HfTi2N (Cmmm)

The starting structure is a calculated one, made by putting other elements into a structure from the Materials Project or the Crystallography Open Database and relaxing it with the learned potential PET-OMat.

r2SCAN: meta-GGA DFT (our DFT code), gave the structure
HSE06: hybrid DFT (our DFT code), relaxed for itself

Computing times, on virtual CPUs of a shared AMD EPYC server
Method | k-points | One run
r2SCAN (our DFT code) | 10×10×13 | 61 s on 1 CPU
r2SCAN (VASP) | 10×10×13 | not given
MS2 (VASP) | 10×10×13 | not given
r2SCAN-L (VASP) | 10×10×13 | not given
HSE03 (our DFT code) | 8×8×11 | 49 s on 4 CPUs
HSE06 (our DFT code) | 8×8×11 | 56 s on 4 CPUs
PBEsol+DMFT (w2dynamics) | 14×12×12 | not given
One run is the wall time to compute the 4-atom cell from scratch, at fixed geometry with those k-points, plus any analysis of its bands, orbitals and charges, which differs between methods. DMFT's k-points and times are for primitive cells, which can have fewer atoms, and one run covers its bands and all the iterations of its loop.

The plasma energy is the unscreened one, from the bands' slopes on the Fermi surface, which was sampled on a fine grid of its own, and not on the k-mesh. It is not the plasmon's energy, which is shifted by transitions between bands. Among metals that have been measured, Drude fits to optical data mostly come within 10% of such values for simple and noble metals. They are up to about 40% lower for transition metals and their compounds, and lower still for strongly correlated ones. The mean over directions is a root mean square. Spin-orbit coupling can matter with Hf: in tests on metals with 5d elements, it lowered the plasma energy by 5% typically and 17% at most. The product ρλ of resistivity and mean free path follows from the Fermi surface alone, which was sampled on a fine grid of its own, and not on the k-mesh. It assumes one mean free path λ for all electrons, and gives neither ρ nor λ by itself. The smaller it is, the less resistivity a thin film's or wire's surfaces add. As a guide to real films it is rough: among metals that have been measured, fits to resistivity against thickness match it for some, and are larger for most, at times tenfold. The mean over directions is a harmonic one. Spin-orbit coupling can matter with Hf: in tests on W and Pt, it raised ρλ by 10 to 25%. HSE06 tends to make a metal's bands too wide and its moments too large, so a GGA is often nearer to measurement.

{"space_group": "Cmmm (No. 65)", "abc_angstrom": [4.601, 8.459, 3.047], "angles": [90, 90, 90], "sites": [["N", "2b", 0, 0.5, 0], ["Ti", "4j", 0, 0.3385, 0.5], ["Hf", "2a", 0, 0, 0]]}

At 0 K, PBEsol in our DFT code finds no imaginary vibration in a supercell of 144 atoms.

Property | r2SCAN | HSE06
Formation energy (eV/atom) | −1.125 | −1.095
Volume per atom (Å³) | 14.82 | 14.76
Drude plasma energy (mean over directions), in eV | 3.59 | n/a
Resistivity times mean free path, ρλ (mean over directions), in 10⁻¹⁶ Ω m² | 17.87 | n/a

It has no band gap in r2SCAN, and the states at the Fermi level are mainly Ti d. It has none in HSE03 or HSE06 either. Dynamical mean-field theory (PBEsol+DMFT in w2dynamics; U = 4.6 eV and J = 0.57 eV on Ti d; a static U of 6 eV on N p) describes the paramagnet at 600 K. Such results depend on U and J, and some true Mott insulators stay metals. The paramagnet is a Fermi liquid. It has a mass enhancement of 1.1 and no large unscreened d moment.